Tetragonal Cs2ScTa2O8 from first principles

This crystal was built from Cs2LaTa2O8 (P4/mmm; itself made from Rb2LaNb2O8 by substitution) by replacing La by Sc.

We optimised the atoms and lattice with plane-wave PBE in VASP, keeping the symmetry. For comparison we relaxed it with the machine-learned potential SevenNet-0.

Computing times, on virtual CPUs of a shared server
Method | k-points | One run
PBE (VASP) | 9×9×2 | 3.4 min on 2 CPUs
r2SCAN (VASP) | 9×9×2 | 9.2 min on 2 CPUs
SevenNet-0 | n/a | under 1 s on 1 CPU
One run is the wall time to compute the 13-atom cell from scratch, at fixed geometry with those k-points, plus any analysis of its bands, orbitals and charges, which differs between methods.

A machine-learned potential finds that this structure, once disturbed, distorts and gains at least 119 meV per atom. The density of states is a broadened average over interpolated bands, and can be 20% or more from the value at the Fermi level itself. The orbitals' densities at the program's own Fermi level add up to more than the PBE density of states. Two such values in three are over 10% too low, and some by half.

The crystal is tetragonal (P4/mmm). Its primitive cell in fractional coordinates:
a, b, c = 3.869, 3.869, 15.222 Å; α, β, γ = 90°, 90°, 90°
O 0.5 0.5 0.5
O 0.5 0.5 0.74
O 0.5 0.5 0.26
O 0.5 0.5 0
O 0.5 0 0.8906
O 0 0.5 0.8906
O 0.5 0 0.1094
O 0 0.5 0.1094
Cs 0 0 0.6256
Cs 0 0 0.3744
Sc 0 0 0
Ta 0.5 0.5 0.8592
Ta 0.5 0.5 0.1408

Property | PBE | SevenNet-0
Formation energy (eV/atom) | −2.332 | −2.401
Volume per atom (Å³) | 17.53 | 17.59
Density of states within 0.4 eV of E_F (states/eV per atom) | 0.38 | n/a

It has no band gap in PBE, and the states at the Fermi level are mainly O p.

At 0 K, SevenNet-0 finds it unstable, with imaginary vibration at the zone centre (down to 257i cm⁻¹).